Crystal record: MgCd3SeTeS2 (Amm2)

MgCd3SeTeS2 was built from MgCd3SeTe3 (Amm2; itself made from CdTe by substitution) by replacing 66.7% of the Te by S in an ordered pattern.

How was it computed?
The geometry is from HSE06 (our DFT code, 420 eV cutoff) under symmetry constraints. Values from r2SCAN (our DFT code) follow a separate relaxation.

Computing times, on virtual CPUs of a shared AMD EPYC server
Method | k-points | One run
HSE06 (our DFT code) | 5×3×3 | 1.7 min on 2 CPUs
r2SCAN (our DFT code) | 5×3×3 | 46 s on 1 CPU
G0W0@PBEsol (VASP) | 3×2×2 | not given
evGW@r2SCAN (VASP) | 3×2×2 | not given
One run is the wall time to compute the 8-atom cell from scratch, at fixed geometry with those k-points, plus any analysis of its bands, orbitals and charges, which differs between methods.

Spin-orbit coupling is left out of the properties listed below, though the crystal holds Te. The formation energy's elemental references include the S8 molecule.

What does the calculation predict?
Property | Method and value
Band gap (eV) | HSE06 gives 1.68, r2SCAN gives 1.26
Formation energy (eV/atom) | HSE06 gives −0.860, r2SCAN gives −0.884
Volume per atom (Å³) | HSE06 gives 28.02, r2SCAN gives 27.94

In HSE06 the gap is direct. evGW@r2SCAN tends to overestimate gaps. The self-consistent evGW@r2SCAN in the program VASP gives a band gap of 2.21 eV. LDA in our DFT code disagrees on the band gap, giving 0.64 eV. PBEsol in the program VASP disagrees on the band gap, giving 0.69 eV. The hybrid MN15 in the program VASP has no result, as it failed a test of convergence.

What is known of its stability?
At 0 K, HSE06 finds no imaginary vibration at the zone centre. Its HSE06 energy of mixing from MgCd3SeTe3 and MgCd3SeS3 in the Amm2 structure is +28 meV/atom.

Where are the atoms?
{"space_group": "Amm2 (No. 38)", "abc_angstrom": [4.31, 8.585, 12.118], "angles": [90, 90, 90], "sites": [["Mg", "2a", 0, 0, 0.9807], ["Se", "2b", 0.5, 0, 0.6255], ["Cd", "2a", 0, 0, 0.4962], ["Cd", "4e", 0.5, 0.2563, 0.2606], ["S", "4d", 0, 0.253, 0.3779], ["Te", "2b", 0.5, 0, 0.1206]]}